Relaxed structures: Ba3AlN3

Films of Ba3AlN3 were cut with (0001) or (11-20) faces. Each has the bulk's composition, and bare surfaces. Indices refer to the conventional cell of the ordered crystal (P63/m). The in-plane lattice was held at the bulk's, and all atoms relaxed.

Ba3AlN3 (P63/m), relaxed in r2SCAN+D3(BJ)-ATM+SOC:
{"group": "P6_3/m", "cell": {"a": 8.063, "c": 5.648}, "sites": [["Al", "2c", "1/3", "2/3", 0.25], ["Ba", "6h", 0.0687, 0.7068, 0.75], ["N", "6h", 0.1189, 0.6924, 0.25]]}

The (0001) surface of Ba3AlN3 (P63/m), 11.1 Å film, relaxed in r2SCAN:
28
Lattice="8.1348 0 0 -4.0674 7.045 0 0 0 21.3571" pbc="T T F"
Al 4.067 2.348 6.492
Ba 1.012 2.527 6.466
Ba -2.384 4.905 6.466
Ba 1.373 6.657 6.466
N 3.004 0.845 6.629
N 5.901 2.179 6.629
N 3.297 4.021 6.629
N 0.765 3.017 9.137
Al 0 4.697 9.14
N -1.837 4.874 9.137
N 1.072 6.199 9.137
Ba 2.68 0.465 9.274
Ba 6.393 2.088 9.274
Ba 3.13 4.492 9.274
Ba 0.937 2.553 12.083
Ba -2.325 4.957 12.083
Ba 1.388 6.58 12.083
N 2.996 0.846 12.22
N 5.904 2.171 12.22
Al 4.067 2.348 12.217
N 3.302 4.028 12.22
N 0.77 3.024 14.728
N -1.833 4.866 14.728
N 1.063 6.2 14.728
Ba 2.695 0.388 14.891
Ba 6.452 2.14 14.891
Ba 3.056 4.518 14.891
Al 0 4.697 14.865

The (0001) surface of Ba3AlN3 (P63/m), 11.1 Å film, relaxed in PBEsol:
28
Lattice="8.0473 0 0 -4.0237 6.9692 0 0 0 21.3571" pbc="T T F"
Ba 0.994 2.499 6.513
Ba -2.356 4.859 6.513
Ba 1.362 6.581 6.513
Al 4.024 2.323 6.558
N 2.963 0.81 6.688
N 5.865 2.162 6.688
N 3.243 3.998 6.688
N 0.779 2.966 9.144
Al 0 4.646 9.144
N -1.844 4.811 9.144
N 1.065 6.161 9.144
Ba 2.64 0.459 9.297
Ba 6.329 2.057 9.297
Ba 3.101 4.453 9.297
Ba 0.922 2.516 12.06
Ba -2.306 4.912 12.06
Ba 1.383 6.51 12.06
N 2.958 0.809 12.213
N 5.868 2.158 12.213
Al 4.024 2.323 12.213
N 3.245 4.003 12.213
N 0.781 2.971 14.67
N -1.841 4.808 14.67
N 1.06 6.16 14.67
Ba 2.661 0.389 14.844
Ba 6.38 2.111 14.844
Ba 3.029 4.47 14.844
Al 0 4.646 14.799

The (0001) surface of Ba3AlN3 (P63/m), 11.1 Å film, relaxed in r2SCAN+D3(BJ)-ATM+SOC:
28
Lattice="8.0622 0 0 -4.0311 6.9821 0 0 0 21.3571" pbc="T T F"
Al 4.031 2.327 6.479
Ba 0.97 2.499 6.456
Ba -2.352 4.893 6.456
Ba 1.382 6.572 6.456
N 2.968 0.822 6.616
N 5.867 2.159 6.616
N 3.259 4.001 6.616
N 0.759 2.973 9.14
Al 0 4.655 9.143
N -1.836 4.839 9.14
N 1.077 6.153 9.14
Ba 2.644 0.484 9.273
Ba 6.322 2.048 9.273
Ba 3.128 4.451 9.273
Ba 0.903 2.531 12.084
Ba -2.29 4.935 12.084
Ba 1.388 6.498 12.084
N 2.954 0.829 12.217
N 5.867 2.144 12.217
Al 4.031 2.327 12.214
N 3.272 4.009 12.217
N 0.772 2.981 14.741
N -1.836 4.823 14.741
N 1.064 6.161 14.741
Ba 2.649 0.41 14.901
Ba 6.383 2.089 14.901
Ba 3.061 4.483 14.901
Al 0 4.655 14.878

The (11-20) surface of Ba3AlN3 (P63/m), 8.0 Å film, relaxed in r2SCAN:
28
Lattice="5.6465 0 0 0 14.09 0 0 0 20.7044" pbc="T T F"
Ba 1.412 9.672 6.21
N 1.412 11.928 6.466
Ba 1.412 0.372 6.588
N 4.235 1.122 7.337
Ba 1.412 5 7.944
N 4.235 4.392 8.084
Al 1.412 11.759 8.271
Al 4.235 2.594 8.396
N 1.412 10.026 8.887
Ba 4.235 13.657 9.313
Ba 4.235 9.553 9.37
N 1.412 13.201 9.357
Ba 1.412 2 10.214
N 4.235 2.136 10.256
N 1.412 4.909 10.448
Ba 4.235 5.045 10.491
N 4.235 7.934 11.348
Ba 1.412 11.582 11.334
Ba 1.412 7.478 11.392
N 4.235 11.109 11.817
Al 1.412 4.451 12.309
Al 4.235 9.376 12.434
N 1.412 2.653 12.621
Ba 4.235 2.045 12.76
N 1.412 5.923 13.368
Ba 4.235 6.673 14.117
N 4.235 9.207 14.238
Ba 4.235 11.463 14.494

The (11-20) surface of Ba3AlN3 (P63/m), 8.0 Å film, relaxed in PBEsol:
28
Lattice="5.5712 0 0 0 13.9384 0 0 0 20.7044" pbc="T T F"
Ba 1.393 9.535 6.29
N 1.393 11.794 6.499
Ba 1.393 0.365 6.653
N 4.178 1.074 7.384
Ba 1.393 4.926 7.917
N 4.178 4.367 8.081
Al 1.393 11.635 8.307
Al 4.178 2.568 8.417
N 1.393 9.9 8.936
Ba 4.178 9.454 9.365
N 1.393 13.087 9.389
Ba 4.178 13.517 9.384
Ba 1.393 1.975 10.229
N 4.178 2.137 10.295
N 1.393 4.832 10.41
Ba 4.178 4.995 10.476
Ba 1.393 7.391 11.321
N 4.178 7.821 11.315
Ba 1.393 11.454 11.339
N 4.178 11.008 11.769
Al 1.393 4.401 12.287
Al 4.178 9.272 12.398
N 1.393 2.602 12.623
Ba 4.178 2.043 12.788
N 1.393 5.896 13.321
Ba 4.178 6.604 14.051
N 4.178 9.113 14.206
Ba 4.178 11.372 14.414

The (11-20) surface of Ba3AlN3 (P63/m), 8.0 Å film, relaxed in r2SCAN+D3(BJ)-ATM+SOC:
28
Lattice="5.6477 0 0 0 13.9642 0 0 0 20.7044" pbc="T T F"
Ba 1.412 9.535 6.227
N 1.412 11.792 6.471
Ba 1.412 0.365 6.588
N 4.236 1.114 7.327
Ba 1.412 4.982 7.957
N 4.236 4.381 8.095
Al 1.412 11.631 8.275
Al 4.236 2.58 8.392
N 1.412 9.902 8.902
N 1.412 13.08 9.35
Ba 4.236 13.518 9.304
Ba 4.236 9.452 9.363
Ba 1.412 1.976 10.197
N 4.236 2.109 10.249
N 1.412 4.873 10.455
Ba 4.236 5.006 10.507
Ba 1.412 11.494 11.342
Ba 1.412 7.429 11.4
N 4.236 7.866 11.355
N 4.236 11.044 11.802
Al 1.412 4.402 12.313
Al 4.236 9.316 12.429
N 1.412 2.601 12.61
Ba 4.236 2 12.748
N 1.412 5.868 13.377
Ba 4.236 6.617 14.117
N 4.236 9.155 14.233
Ba 4.236 11.411 14.477
